Relaxed structures from a DFT study of Ti on Si's site in Si3N4 (P31c)

They can include metastable forms and reference structures, such as a clean host or a free molecule. Learned potentials proposed many of the starting structures, and made any amorphous part.

A periodic cell (N48Si35Ti), relaxed in r2SCAN:
84
Lattice="3.8763 -6.7139 5.6197 -7.7525 0 5.6197 -3.8763 -6.7139 -5.6197" pbc="T T T"
N -3.87 -6.735 -3.971
N -2.663 -8.871 -2.591
N -6.335 -6.696 -2.581
N -2.603 -4.604 -2.592
N -1.691 -11.245 -1.434
N -5.036 -9.34 -1.286
N -8.79 -6.385 -1.258
N -1.023 -6.377 -1.272
N -1.157 -2.629 -1.275
Si -3.577 -8.408 -1.18
N -3.88 -6.7 -1.178
Si -5.513 -6.13 -1.154
Si -2.558 -5.583 -1.161
N -5.607 -4.399 -1.218
Ti -1.29 -10.046 -0.03
Si -6.177 -9.598 -0.003
Si -7.975 -7.256 0.007
Si -0.197 -7.198 0.003
Si -5.232 -3.263 0.023
Si -2.308 -2.889 0.002
N -2.692 -8.782 0.233
N -6.331 -6.735 0.23
N -2.674 -4.575 0.223
N -5.568 -9.027 1.536
N -8.782 -7.018 1.541
N -1.041 -7.017 1.523
N -5.028 -4.078 1.546
N -1.69 -2.318 1.534
Si -10.305 -7.85 1.645
Si -3.567 -5.005 1.65
Si -1.632 -0.582 1.649
Si 0.315 -11.75 1.68
N -1.151 -10.878 1.683
Si -2.574 -7.821 1.654
Si -5.511 -7.292 1.654
N -3.889 -6.698 1.665
N -3.881 -11.189 2.506
N -7.741 -4.474 2.487
N -0.017 -4.5 2.463
Si 1.553 -3.849 2.748
Si -4.1 -12.872 2.823
Si -5.23 -10.157 2.809
Si -7.97 -6.157 2.814
Si -0.23 -6.188 2.81
Si -6.176 -3.816 2.807
Si -1.353 -3.452 2.803
Si -9.089 -3.439 2.806
Si -2.324 -10.538 2.871
N -6.515 -11.311 3.024
N -2.661 -8.839 3.04
N 1.378 -6.802 3.021
N -6.33 -6.692 3.041
N -2.635 -4.599 3.033
N -6.542 -2.133 3.03
N -5.003 -9.355 4.344
N -5.553 -4.388 4.327
Si -6.465 -12.306 4.445
N -1.028 -6.403 4.35
Si 2.23 -6.222 4.408
Si -3.553 -8.408 4.461
N -3.875 -6.71 4.466
Si -5.498 -6.116 4.456
Si -2.558 -5.587 4.457
Si -7.433 -1.718 4.457
N -7.637 -8.828 5.232
N -0.004 -8.95 5.314
N -3.87 -2.225 5.296
Si -6.155 -9.588 5.609
Si -0.224 -7.263 5.628
Si -5.215 -3.264 5.598
N -6.65 -11.259 5.815
N 1.425 -6.747 5.837
N -2.665 -4.571 5.838
N -6.5 -2.121 5.838
N -2.627 -8.81 5.85
N -6.315 -6.653 5.866
N -5.535 -9.036 7.136
N -5.032 -4.085 7.116
N -1.027 -7.013 7.163
Si -2.56 -7.824 7.274
Si -5.506 -7.298 7.252
N -3.88 -6.706 7.277
Si -3.569 -5.005 7.257
N -3.878 -6.742 10.072

A periodic cell (N48Si35Ti, charge +2), relaxed in r2SCAN:
84
Lattice="3.8763 -6.7139 5.6197 -7.7525 0 5.6197 -3.8763 -6.7139 -5.6197" pbc="T T T"
N -3.853 -6.747 -3.981
N -2.639 -8.876 -2.642
N -6.327 -6.705 -2.574
N -2.626 -4.555 -2.58
N -0.983 -6.149 -1.277
N -4.95 -9.35 -1.24
Si -3.501 -8.394 -1.244
N -3.85 -6.7 -1.181
N -8.795 -6.363 -1.243
N -5.605 -4.411 -1.201
N -1.147 -2.633 -1.232
Si -5.503 -6.144 -1.148
Si -2.575 -5.525 -1.148
N -0.882 -8.566 -0.378
Ti -1.098 -10.35 -0.049
Si -6.153 -9.6 -0.002
Si -7.966 -7.266 0.005
Si -0.316 -6.997 0.038
Si -5.219 -3.278 0.037
Si -2.313 -2.878 0.042
N -2.322 -8.682 0.103
N -6.32 -6.754 0.225
N -2.694 -4.556 0.244
N -5.524 -9.033 1.531
N -8.785 -6.988 1.527
Si -10.284 -7.853 1.615
Si -5.498 -7.298 1.641
N -1.075 -6.874 1.572
N -3.869 -6.724 1.645
N -5.026 -4.093 1.558
N -1.683 -2.314 1.564
N -1.177 -10.966 1.722
Si -2.513 -7.788 1.679
Si -3.56 -5.006 1.669
Si -1.628 -0.588 1.655
Si 0.3 -11.787 1.758
N -7.747 -4.449 2.411
N -3.881 -11.204 2.514
N -0.008 -4.489 2.475
Si 1.559 -3.849 2.707
Si -4.092 -12.89 2.828
Si -5.234 -10.189 2.767
Si -7.962 -6.125 2.785
Si -6.176 -3.82 2.797
Si -1.337 -3.443 2.827
Si -2.326 -10.566 2.895
Si -0.233 -6.151 2.863
Si -9.069 -3.45 2.888
N -6.541 -11.305 3.013
N -2.641 -8.855 3.009
N 1.348 -6.854 2.998
N -6.342 -6.708 3.016
N -6.553 -2.141 3.026
N -2.632 -4.581 3.055
N 2.168 -4.601 4.128
N -4.98 -9.367 4.329
N -5.594 -4.419 4.329
Si -6.485 -12.34 4.388
Si -3.496 -8.374 4.436
N -1.033 -6.402 4.38
Si 2.209 -6.297 4.382
Si -5.521 -6.149 4.429
N -3.883 -6.705 4.452
Si -2.558 -5.576 4.466
Si -7.417 -1.734 4.464
N -0.007 -8.949 5.333
N -3.85 -2.234 5.287
Si -5.2 -3.279 5.574
Si -5.71 -9.833 5.733
Si -0.23 -7.268 5.651
N -6.743 -11.194 5.779
N -2.634 -8.823 5.843
N -6.368 -6.831 5.79
N 1.428 -6.762 5.837
N -2.653 -4.572 5.846
N -6.467 -2.12 5.82
N -5.045 -4.121 7.08
N -5.511 -9.063 7.179
Si -5.532 -7.31 7.229
N -1.039 -7.018 7.18
Si -3.583 -5.02 7.232
Si -2.57 -7.831 7.272
N -3.907 -6.721 7.255
N -3.885 -6.76 10.064

A periodic cell (N48Si35Ti, charge -2, atomic moments summing to 1.5 μB), relaxed in r2SCAN:
84
Lattice="3.8763 -6.7139 5.6197 -7.7525 0 5.6197 -3.8763 -6.7139 -5.6197" pbc="T T T"
N -3.869 -6.741 -3.988
N -2.704 -8.876 -2.627
N -6.347 -6.716 -2.567
N -2.567 -4.632 -2.607
N -5.036 -9.346 -1.29
N -8.793 -6.387 -1.255
N -1.014 -6.358 -1.263
N -1.152 -2.645 -1.275
Si -3.539 -8.427 -1.152
N -3.886 -6.693 -1.193
Si -5.513 -6.127 -1.152
Si -2.558 -5.589 -1.17
N -5.678 -4.402 -1.149
Ti -1.125 -10.198 -0.027
Si -6.168 -9.596 -0.003
Si -7.971 -7.253 0.007
Si -0.197 -7.223 0.005
Si -5.246 -3.258 0.039
Si -2.314 -2.889 -0.001
N -2.691 -8.774 0.226
N -6.326 -6.747 0.236
N -2.685 -4.574 0.218
N -8.775 -7.028 1.543
N -1.048 -7.013 1.523
N -1.705 -2.312 1.531
N -5.592 -9.027 1.55
Si -2.569 -7.858 1.611
Si -10.316 -7.848 1.638
N -5.016 -4.063 1.561
Si -1.633 -0.568 1.648
Si 0.275 -11.739 1.677
Si -5.505 -7.292 1.663
N -3.89 -6.698 1.674
Si -3.565 -5.014 1.651
N -1.132 -10.907 1.866
N -0.048 -4.509 2.405
N -3.886 -11.185 2.521
N -7.728 -4.475 2.477
Si 1.524 -3.85 2.715
Si -4.098 -12.864 2.83
Si -5.229 -10.157 2.821
Si -7.974 -6.157 2.823
Si -0.228 -6.197 2.801
Si -6.173 -3.812 2.804
Si -9.088 -3.449 2.795
Si -1.352 -3.449 2.798
Si -2.324 -10.521 2.904
N -6.514 -11.312 3.025
N 1.348 -6.87 3.038
N -6.325 -6.677 3.046
N -2.647 -4.589 3.039
N -6.542 -2.13 3.026
N -2.67 -8.823 3.05
N 2.152 -4.586 4.046
N -5.552 -4.377 4.32
N -4.976 -9.365 4.35
N -1.032 -6.393 4.352
Si 2.23 -6.188 4.402
Si -6.477 -12.298 4.459
Si -3.553 -8.397 4.458
N -3.881 -6.698 4.478
Si -5.507 -6.108 4.473
Si -2.561 -5.58 4.458
Si -7.439 -1.713 4.451
N -7.556 -8.769 5.165
N -0.014 -8.95 5.314
N -3.86 -2.217 5.277
Si -6.162 -9.571 5.603
Si -0.225 -7.257 5.626
Si -5.207 -3.249 5.579
N -6.623 -11.254 5.824
N 1.419 -6.753 5.835
N -2.67 -4.568 5.843
N -6.49 -2.111 5.819
N -2.626 -8.788 5.858
N -6.318 -6.599 5.895
N -5.506 -9.036 7.132
N -5.037 -4.059 7.083
N -1.03 -7.004 7.167
Si -2.569 -7.805 7.278
Si -5.523 -7.299 7.262
N -3.891 -6.693 7.285
Si -3.592 -4.987 7.27
N -3.875 -6.751 10.063

A periodic cell (N48Si35Ti, charge -1, atomic moments summing to 0.9 μB), relaxed in r2SCAN:
84
Lattice="3.8763 -6.7139 5.6197 -7.7525 0 5.6197 -3.8763 -6.7139 -5.6197" pbc="T T T"
N -3.863 -6.741 -3.975
N -2.677 -8.88 -2.596
N -6.344 -6.709 -2.575
N -2.597 -4.604 -2.594
N -5.036 -9.341 -1.285
N -8.794 -6.385 -1.254
N -1.021 -6.357 -1.268
N -1.153 -2.637 -1.274
Si -3.561 -8.412 -1.161
N -3.888 -6.689 -1.19
Si -5.516 -6.127 -1.155
Si -2.563 -5.581 -1.162
N -5.632 -4.397 -1.201
Ti -1.228 -10.051 -0.046
Si -6.174 -9.598 -0.002
Si -7.975 -7.255 0.009
Si -0.192 -7.197 0
Si -5.238 -3.262 0.024
Si -2.309 -2.887 0.004
N -2.706 -8.74 0.239
N -6.332 -6.737 0.233
N -2.68 -4.572 0.224
N -5.58 -9.025 1.543
N -8.78 -7.024 1.545
N -1.041 -7.01 1.522
N -1.692 -2.317 1.536
Si -2.574 -7.824 1.64
N -5.026 -4.069 1.55
Si -1.629 -0.576 1.649
Si 0.298 -11.746 1.686
N -1.171 -10.937 1.721
Si -10.308 -7.858 1.651
Si -5.508 -7.289 1.658
N -3.894 -6.687 1.682
Si -3.568 -5.002 1.654
N -0.027 -4.505 2.447
N -3.887 -11.19 2.509
N -7.738 -4.473 2.482
Si -4.102 -12.87 2.827
Si -5.23 -10.159 2.812
Si -7.973 -6.156 2.819
Si -0.227 -6.192 2.806
Si 1.548 -3.862 2.759
Si -6.175 -3.815 2.805
Si -1.349 -3.451 2.806
Si -9.09 -3.441 2.801
Si -2.321 -10.54 2.863
N -6.515 -11.313 3.027
N -2.655 -8.836 3.041
N 1.361 -6.848 3.023
N -6.329 -6.682 3.043
N -2.64 -4.593 3.039
N -6.543 -2.133 3.03
N 2.186 -4.584 4.13
N -4.986 -9.365 4.345
N -5.549 -4.383 4.324
N -1.028 -6.4 4.352
Si 2.228 -6.228 4.391
Si -6.475 -12.304 4.454
Si -3.547 -8.41 4.456
N -3.874 -6.709 4.472
Si -5.498 -6.113 4.461
Si -2.558 -5.585 4.459
Si -7.432 -1.722 4.46
N -7.583 -8.777 5.171
N -0.008 -8.951 5.314
N -3.867 -2.222 5.292
Si -6.16 -9.578 5.601
Si -0.222 -7.262 5.628
Si -5.211 -3.262 5.597
N -6.648 -11.256 5.82
N 1.428 -6.76 5.832
N -2.668 -4.571 5.842
N -6.495 -2.122 5.836
N -2.627 -8.803 5.854
N -6.312 -6.618 5.88
N -5.525 -9.037 7.13
N -5.034 -4.076 7.109
N -1.028 -7.012 7.165
Si -2.563 -7.819 7.276
Si -5.512 -7.3 7.25
N -3.884 -6.703 7.284
Si -3.58 -4.998 7.266
N -3.875 -6.755 10.075

A periodic cell (N48Si35Ti, charge +1, atomic moments summing to 0.7 μB), relaxed in r2SCAN:
84
Lattice="3.8763 -6.7139 5.6197 -7.7525 0 5.6197 -3.8763 -6.7139 -5.6197" pbc="T T T"
N -3.865 -6.704 -3.984
N -2.668 -8.841 -2.599
N -6.318 -6.678 -2.572
N -2.636 -4.566 -2.598
N -1.789 -11.217 -1.332
N -5.007 -9.365 -1.276
N -1.035 -6.374 -1.286
N -8.753 -6.349 -1.271
N -1.157 -2.601 -1.28
Si -3.553 -8.398 -1.182
N -3.865 -6.699 -1.168
Si -2.557 -5.566 -1.178
N -5.578 -4.398 -1.169
Si -5.495 -6.138 -1.136
Si -6.189 -9.586 -0.009
Si -7.964 -7.244 0.005
Si -0.226 -7.228 -0.02
Si -2.29 -2.891 0
Si -5.203 -3.243 0.069
N -6.317 -6.742 0.229
N -2.672 -4.566 0.217
Ti -2.528 -10.795 0.349
N -2.746 -8.885 0.264
N -5.564 -9.019 1.527
N -8.774 -7.001 1.53
N -1.035 -7.043 1.508
N -1.682 -2.288 1.524
Si 0.327 -11.717 1.634
Si -2.555 -7.854 1.65
Si -10.3 -7.824 1.641
Si -3.553 -5.014 1.648
N -5.012 -4.076 1.572
N -1.199 -10.893 1.659
Si -5.496 -7.285 1.654
N -3.865 -6.715 1.661
Si -1.614 -0.558 1.662
N -3.804 -11.152 2.369
N 0.003 -4.484 2.446
N -7.739 -4.463 2.506
Si -4.081 -12.867 2.815
Si -5.221 -10.138 2.79
Si -7.963 -6.15 2.808
Si -0.222 -6.175 2.781
Si -6.17 -3.813 2.827
Si 1.569 -3.808 2.777
Si -9.091 -3.43 2.801
Si -1.338 -3.442 2.788
N -6.469 -11.321 3.009
Si -2.252 -10.499 2.969
N 1.392 -6.79 3.005
N -6.317 -6.674 3.028
N -2.615 -4.597 3.021
N -6.525 -2.123 3.039
N -2.611 -8.823 3.076
N -4.96 -9.387 4.335
N -1.01 -6.375 4.342
Si 2.254 -6.22 4.372
Si -5.496 -6.114 4.447
Si -2.556 -5.576 4.446
N -5.553 -4.386 4.354
Si -6.437 -12.287 4.451
Si -3.538 -8.398 4.48
N -3.869 -6.704 4.465
Si -7.422 -1.709 4.457
N -7.561 -8.801 5.088
N 0.022 -8.925 5.325
N -3.874 -2.216 5.292
Si -6.148 -9.616 5.602
Si -0.236 -7.249 5.624
Si -5.215 -3.258 5.621
N -6.566 -11.274 5.829
N -6.324 -6.703 5.835
N -2.652 -4.565 5.834
N -6.496 -2.105 5.842
N -2.603 -8.795 5.863
N 1.4 -6.602 5.867
N -5.528 -9.036 7.127
Si -5.499 -7.312 7.235
N -1.023 -6.984 7.16
N -5.011 -4.072 7.156
Si -2.554 -7.814 7.286
N -3.877 -6.7 7.272
Si -3.552 -5.003 7.255
N -3.863 -6.723 10.063

A periodic cell (N48Si35Ti), relaxed in r2SCAN:
84
Lattice="3.8763 -6.7139 5.6197 -7.7525 0 5.6197 -3.8763 -6.7139 -5.6197" pbc="T T T"
N -3.879 -6.719 -3.974
N -2.656 -8.85 -2.618
N -6.326 -6.693 -2.594
N -2.632 -4.608 -2.591
N -1.643 -11.131 -1.304
N -5.056 -9.319 -1.3
N -8.789 -6.413 -1.285
N -1.03 -6.399 -1.273
N -1.168 -2.618 -1.279
Si -3.569 -8.434 -1.213
N -3.87 -6.734 -1.158
Si -5.503 -6.159 -1.157
Si -2.566 -5.594 -1.159
N -5.543 -4.434 -1.25
Si -1.329 -10.02 -0.016
Si -6.178 -9.601 -0.008
Si -7.995 -7.271 -0.008
Si -0.181 -7.254 -0.022
Si -5.237 -3.259 -0.004
Si -2.318 -2.884 -0.01
N -2.648 -8.93 0.129
N -6.362 -6.742 0.208
N -2.688 -4.568 0.215
N -1.159 -10.817 1.539
N -5.547 -9.022 1.529
N -8.793 -7.01 1.525
N -0.915 -6.952 1.507
N -5.043 -4.02 1.546
N -1.699 -2.314 1.523
Si 0.314 -11.734 1.644
Si -10.315 -7.837 1.627
Si -5.568 -7.281 1.642
N -4.009 -6.602 1.649
Si -3.597 -4.952 1.647
Si -1.633 -0.581 1.638
Ti -2.586 -7.835 1.657
N -3.878 -11.199 2.506
N -7.758 -4.469 2.499
N 0.015 -4.455 2.51
Si -4.097 -12.885 2.81
Si -2.294 -10.587 2.842
Si -5.225 -10.156 2.814
Si -7.994 -6.154 2.81
Si -0.178 -6.14 2.816
Si -6.191 -3.807 2.813
Si 1.593 -3.821 2.802
Si -9.111 -3.44 2.811
Si -1.355 -3.44 2.799
N -6.507 -11.312 3.023
N -6.368 -6.708 3.04
N 1.45 -6.691 3.025
N -2.634 -4.593 3.023
N -6.549 -2.127 3.043
N -2.636 -8.937 3.168
N -5.051 -9.338 4.35
N -1.012 -6.391 4.336
N -5.561 -4.405 4.331
Si -6.438 -12.305 4.447
N -3.861 -6.724 4.441
Si -5.493 -6.139 4.43
Si 2.263 -6.141 4.448
Si -2.551 -5.59 4.442
Si -3.579 -8.435 4.503
Si -7.446 -1.705 4.457
N -7.751 -8.952 5.307
N -0.01 -8.94 5.287
N -3.881 -2.243 5.311
Si -6.187 -9.608 5.626
Si -0.216 -7.256 5.613
Si -5.23 -3.28 5.611
N -6.55 -11.296 5.837
N -6.287 -6.747 5.816
N 1.428 -6.73 5.832
N -2.659 -4.577 5.83
N -6.509 -2.122 5.832
N -2.646 -8.833 5.876
N -1.02 -7.024 7.15
N -5.027 -4.098 7.14
N -5.569 -9.029 7.154
Si -2.552 -7.834 7.28
Si -5.492 -7.294 7.255
N -3.864 -6.711 7.266
Si -3.555 -5.012 7.254
N -3.868 -6.721 10.083

A periodic cell (N48Si35Ti, charge +2), relaxed in r2SCAN:
84
Lattice="3.8763 -6.7139 5.6197 -7.7525 0 5.6197 -3.8763 -6.7139 -5.6197" pbc="T T T"
N -3.884 -6.761 -3.999
N -6.371 -6.692 -2.625
N -2.574 -4.601 -2.624
N -2.608 -8.784 -2.425
N -3.943 -6.587 -1.352
N -5.037 -9.333 -1.251
N -8.802 -6.372 -1.275
N -1.004 -6.384 -1.293
N -1.15 -2.621 -1.277
N -1.629 -11.165 -1.25
Si -5.57 -6.13 -1.196
Si -2.546 -5.588 -1.205
N -5.628 -4.43 -1.248
Si -3.655 -8.256 -1.099
Si -0.787 -10.388 -0.022
Si -6.228 -9.612 -0.014
Si -8.026 -7.29 -0.026
Si -0.184 -7.211 -0.024
Si -5.254 -3.296 -0.008
Si -2.305 -2.891 -0.016
N -6.386 -6.784 0.164
N -2.642 -4.583 0.171
N -3.165 -7.885 0.597
N -3.973 -6.8 1.311
N -5.662 -9.069 1.54
N -8.798 -7.005 1.523
N -0.765 -6.912 1.536
Si -3.572 -4.991 1.527
N -5.025 -4.108 1.532
N -1.711 -2.341 1.542
N -1.16 -10.867 1.582
Si -5.62 -7.362 1.579
Si -1.65 -0.606 1.64
Si 0.298 -11.799 1.737
Si -10.304 -7.858 1.703
Ti -2.403 -7.446 2.298
N -3.911 -11.197 2.456
N -7.722 -4.464 2.481
N 0.078 -4.404 2.577
Si -4.127 -12.879 2.783
Si -2.332 -10.615 2.823
Si -5.256 -10.177 2.796
Si -7.965 -6.145 2.787
Si -0.059 -6.082 2.82
Si -6.154 -3.828 2.824
Si -9.064 -3.433 2.81
Si -1.327 -3.448 2.809
N -2.586 -4.726 2.942
Si 1.636 -3.752 2.897
N -6.528 -11.33 3.015
N -6.312 -6.692 2.977
N 1.515 -6.691 3.019
N -6.507 -2.143 3.076
N -2.627 -9.003 3.221
N -3.796 -6.795 4.258
N -1.014 -6.463 4.273
N -5.535 -4.437 4.345
Si -6.462 -12.324 4.413
N -5.066 -9.379 4.35
Si -5.459 -6.165 4.377
Si -2.525 -5.605 4.449
Si -3.582 -8.533 4.547
Si 2.281 -6.203 4.456
Si -7.42 -1.734 4.495
N -0.019 -8.986 5.294
N -7.793 -8.907 5.313
N -3.922 -2.26 5.274
Si -6.18 -9.508 5.633
Si -0.22 -7.306 5.606
Si -5.247 -3.306 5.643
N -6.82 -11.207 5.767
N -6.229 -6.817 5.756
N 1.422 -6.781 5.816
N -2.694 -4.599 5.803
N -2.658 -8.877 5.921
N -6.528 -2.161 5.907
N -1.035 -7.029 7.127
N -5.543 -9.032 7.155
Si -5.466 -7.299 7.24
N -3.848 -6.724 7.213
Si -3.573 -5.021 7.25
N -5.024 -4.075 7.193
Si -2.545 -7.853 7.301
N -3.851 -6.752 10.08

A periodic cell (N48Si35Ti, charge -2), relaxed in r2SCAN:
84
Lattice="3.8763 -6.7139 5.6197 -7.7525 0 5.6197 -3.8763 -6.7139 -5.6197" pbc="T T T"
N -3.877 -6.745 -3.979
N -2.654 -8.868 -2.61
N -6.331 -6.714 -2.58
N -2.627 -4.633 -2.596
N -1.629 -11.138 -1.309
N -5.085 -9.31 -1.319
N -8.785 -6.408 -1.275
N -1.042 -6.419 -1.255
N -1.177 -2.606 -1.291
Si -3.561 -8.475 -1.183
N -3.857 -6.776 -1.183
N -5.498 -4.521 -1.205
Si -5.494 -6.222 -1.109
Si -2.577 -5.611 -1.145
Si -5.294 -3.202 -0.076
Si -1.364 -10.03 0.013
Si -6.216 -9.595 -0.034
Si -7.993 -7.279 0.002
Si -2.334 -2.865 -0.024
Si -0.248 -7.265 0.057
N -2.715 -9.021 0.162
N -6.366 -6.801 0.241
N -2.673 -4.537 0.192
N -1.155 -10.91 1.516
N -5.613 -9.054 1.498
N -8.8 -7.032 1.536
N -4.057 -6.497 1.532
N -5.053 -3.933 1.521
N -1.693 -2.307 1.506
Si 0.328 -11.766 1.633
Si -10.321 -7.86 1.636
N -1.005 -6.955 1.55
Si -3.626 -4.91 1.604
Si -1.64 -0.579 1.642
Si -5.502 -7.319 1.712
Ti -2.789 -7.952 1.817
N -3.832 -11.174 2.535
N -7.764 -4.487 2.504
N 0.007 -4.453 2.512
Si -4.093 -12.864 2.818
Si -5.196 -10.122 2.808
Si -7.993 -6.181 2.833
Si -0.219 -6.152 2.8
Si -6.196 -3.793 2.787
Si 1.587 -3.836 2.809
Si -9.117 -3.452 2.811
Si -1.365 -3.435 2.784
Si -2.2 -10.634 2.886
N -6.48 -11.322 3
N 1.431 -6.688 3.029
N -2.658 -4.559 3.002
N -6.572 -2.116 3.026
N -6.383 -6.743 3.07
N -2.227 -9.032 3.341
Si -3.576 -8.421 4.264
N -1.019 -6.346 4.348
N -5.599 -4.404 4.323
Si -6.433 -12.298 4.435
N -5.057 -9.379 4.368
N -3.874 -6.677 4.447
Si -5.512 -6.146 4.444
Si 2.254 -6.141 4.445
Si -2.576 -5.569 4.417
Si -7.454 -1.698 4.444
N -0.014 -8.91 5.286
N -3.921 -2.248 5.271
N -7.773 -8.965 5.355
Si -6.19 -9.613 5.633
Si -0.238 -7.234 5.612
Si -5.252 -3.289 5.6
N -6.54 -11.31 5.837
N -2.705 -8.789 5.825
N -6.326 -6.744 5.836
N 1.42 -6.722 5.836
N -2.685 -4.566 5.811
N -6.53 -2.131 5.829
N -5.035 -4.093 7.137
N -5.584 -9.034 7.169
Si -2.582 -7.833 7.234
N -1.037 -6.999 7.154
Si -3.554 -5.006 7.244
Si -5.511 -7.294 7.257
N -3.888 -6.698 7.273
N -3.871 -6.715 10.081

A periodic cell (N48Si35Ti, charge -2, atomic moments summing to 1.5 μB), relaxed in r2SCAN:
84
Lattice="3.8763 -6.7139 5.6197 -7.7525 0 5.6197 -3.8763 -6.7139 -5.6197" pbc="T T T"
N -3.872 -6.724 -3.983
N -2.667 -8.867 -2.645
N -6.32 -6.706 -2.586
N -2.617 -4.624 -2.59
N -1.586 -11.151 -1.334
N -5.082 -9.295 -1.322
N -8.791 -6.416 -1.292
N -1.037 -6.41 -1.261
N -1.17 -2.607 -1.288
Si -3.55 -8.469 -1.197
N -3.853 -6.762 -1.167
N -5.502 -4.484 -1.214
Si -5.486 -6.192 -1.129
Si -2.568 -5.605 -1.135
Si -1.333 -10.031 -0.019
Si -6.182 -9.593 -0.022
Si -8.008 -7.283 -0.012
Si -0.22 -7.267 0.035
Si -5.262 -3.214 -0.041
Si -2.327 -2.867 -0.02
N -2.671 -9.055 0.065
N -6.391 -6.775 0.201
N -2.679 -4.536 0.206
N -1.143 -10.852 1.533
N -5.551 -9.022 1.515
N -8.805 -7.014 1.521
N -0.945 -6.964 1.519
N -5.027 -3.895 1.549
N -1.685 -2.304 1.507
Si 0.327 -11.739 1.642
Si -10.32 -7.85 1.624
N -4.141 -6.439 1.61
Si -3.622 -4.899 1.636
Si -1.629 -0.572 1.638
Ti -2.795 -7.916 1.702
Si -5.558 -7.26 1.654
N -3.842 -11.179 2.529
N -7.752 -4.478 2.502
N 0.017 -4.461 2.52
Si -4.077 -12.864 2.814
Si -5.199 -10.138 2.807
Si -8.004 -6.172 2.828
Si -0.206 -6.169 2.784
Si -6.185 -3.788 2.799
Si 1.593 -3.835 2.804
Si -9.107 -3.447 2.809
Si -1.348 -3.434 2.791
Si -2.236 -10.568 2.879
N -6.485 -11.31 3.009
N 1.447 -6.699 3.026
N -2.641 -4.555 3.018
N -6.407 -6.754 3.062
N -6.554 -2.114 3.056
N -2.402 -8.986 3.359
N -5.035 -9.338 4.346
N -1.005 -6.355 4.344
N -5.572 -4.416 4.318
Si -6.433 -12.298 4.438
N -3.857 -6.717 4.44
Si -5.5 -6.163 4.417
Si 2.267 -6.144 4.435
Si -2.557 -5.581 4.415
Si -3.536 -8.438 4.455
Si -7.45 -1.702 4.458
N -7.743 -8.964 5.31
N -0.008 -8.907 5.279
N -3.9 -2.254 5.301
Si -6.178 -9.6 5.616
Si -0.22 -7.229 5.607
Si -5.238 -3.298 5.6
N -6.527 -11.299 5.834
N -6.292 -6.756 5.816
N 1.432 -6.717 5.832
N -2.665 -4.572 5.816
N -6.513 -2.132 5.825
N -2.683 -8.819 5.911
N -5.029 -4.103 7.131
N -5.559 -9.035 7.154
N -1.017 -7.002 7.156
Si -3.548 -5.006 7.245
Si -2.553 -7.824 7.287
Si -5.499 -7.294 7.251
N -3.868 -6.7 7.279
N -3.861 -6.72 10.087

A periodic cell (N48Si35Ti, charge -4), relaxed in r2SCAN:
84
Lattice="3.8763 -6.7139 5.6197 -7.7525 0 5.6197 -3.8763 -6.7139 -5.6197" pbc="T T T"
N -3.881 -6.738 -3.969
N -2.676 -8.87 -2.629
N -6.36 -6.806 -2.572
N -2.629 -4.635 -2.585
N -1.634 -11.128 -1.32
N -5.067 -9.337 -1.313
N -8.811 -6.442 -1.269
N -1.04 -6.421 -1.25
N -5.549 -4.505 -1.324
N -1.164 -2.622 -1.263
Si -3.558 -8.447 -1.18
N -3.888 -6.753 -1.192
Si -5.526 -6.178 -1.165
Si -2.584 -5.622 -1.139
Si -1.365 -9.996 -0.011
Si -6.212 -9.601 -0.033
Si -8.001 -7.281 -0.001
Si -2.325 -2.894 0.008
N -2.631 -8.906 0.101
Si -0.242 -7.285 0.065
N -6.389 -6.751 0.211
N -2.661 -4.57 0.208
N -1.147 -10.858 1.487
N -5.653 -9.016 1.475
N -8.794 -7.038 1.544
N -5.059 -3.968 1.459
N -1.651 -2.326 1.513
Si 0.3 -11.747 1.645
Si -10.323 -7.854 1.635
Si -5.528 -7.289 1.646
N -0.939 -7.027 1.576
N -4.027 -6.593 1.593
Si -3.655 -4.969 1.598
Si -1.636 -0.596 1.655
Ti -2.736 -8.147 2.006
N -3.859 -11.279 2.511
N -7.768 -4.483 2.511
N 0.012 -4.473 2.493
Si -6.174 -3.797 2.738
Si -4.107 -12.919 2.83
Si -2.335 -10.422 2.763
Si -4.959 -9.963 2.791
Si -7.99 -6.177 2.84
Si -0.202 -6.176 2.805
Si 1.583 -3.834 2.796
Si -9.12 -3.453 2.832
Si -1.357 -3.46 2.79
N -6.446 -11.271 3.012
N 1.453 -6.682 3.044
N -2.655 -4.584 2.997
N -6.377 -6.735 3.051
N -6.553 -2.122 3.061
N -1.956 -8.913 3.731
N -5.584 -4.41 4.306
Si -6.423 -12.26 4.415
Si -3.572 -8.467 4.354
N -0.974 -6.301 4.381
Si -5.495 -6.157 4.431
Si -2.565 -5.585 4.423
N -5.058 -9.393 4.453
N -3.861 -6.7 4.452
Si 2.269 -6.127 4.457
Si -7.445 -1.696 4.458
Si -1.472 -9.815 5.32
N -7.749 -8.967 5.32
N 0.035 -8.896 5.35
N -3.916 -2.246 5.254
Si -0.21 -7.227 5.633
Si -5.24 -3.296 5.589
Si -6.2 -9.632 5.665
N -6.31 -6.743 5.829
N -2.694 -4.567 5.806
N -6.52 -2.134 5.837
N -6.531 -11.327 5.861
N 1.444 -6.709 5.854
N -2.799 -8.848 5.953
N -5.025 -4.087 7.135
N -5.616 -9.028 7.209
N -1.043 -7.036 7.159
Si -2.589 -7.842 7.269
Si -5.503 -7.284 7.262
N -3.879 -6.682 7.297
Si -3.514 -4.979 7.284
N -3.86 -6.708 10.091
